Crystal record: Pb10S8TeSe (P-1)

This crystal was modelled from Pb5S4Se (C2/m; itself made from PbS by substitution) by replacing 50% of the Se by Te in an ordered pattern.

We optimised the atoms and lattice with plane-wave PBE in VASP, keeping the symmetry. We then ran the hybrid PBE0@PBE (GPAW) and r2SCAN (VASP) on the result. For comparison we relaxed it with the machine-learned potential PET-OMat-S.

Computing times, on virtual CPUs of a shared server
Method | k-points | One run
PBE (VASP) | 3×3×2 | not given
r2SCAN (VASP) | 3×3×2 | not given
PBE0@PBE (GPAW) | 2×2×1 | 3 min on 6 CPUs
PET-OMat-S | n/a | under 1 s on 1 CPU
One run is the wall time to compute the 20-atom cell from scratch, at fixed geometry with those k-points, plus any analysis of its bands, orbitals and charges, which differs between methods.

Spin-orbit coupling is left out of the properties listed below, though the crystal holds Pb and Te. The formation energy's elemental references include the S8 molecule.

Triclinic, P-1 (No. 2), with a = 7.451 Å, b = 8.603 Å, c = 9.645 Å, α = 103.0°, β = 97.3°, γ = 106.9°
S 2i (0.893, 0.297, 0.295), 2i (0.117, 0.206, 0.708), 2i (0.294, 0.098, 0.102), 2i (0.294, 0.602, 0.107)
Te 1h (1/2, 1/2, 1/2)
Se 1f (1/2, 0, 1/2)
Pb 2i (0.002, 0.250, 0.003), 2i (0.181, 0.136, 0.388), 2i (0.178, 0.649, 0.392), 2i (0.601, 0.446, 0.186), 2i (0.403, 0.051, 0.803)

Property | Method and value
Band gap (eV) | PBE gives 0.53, PBE0@PBE gives 1.58, r2SCAN gives 0.80
Formation energy (eV/atom) | PBE gives −0.516, PET-OMat-S gives −0.528
Volume per atom (Å³) | PBE gives 28.21, PET-OMat-S gives 28.15
Bulk modulus (GPa) | PET-OMat-S gives 47

In PBE the gap is direct in this ordered cell; the valence edge is mainly S p and Pb s; the conduction edge is mainly Pb p and S s.

At 0 K, PET-OMat-S finds no imaginary vibration in a supercell of 80 atoms.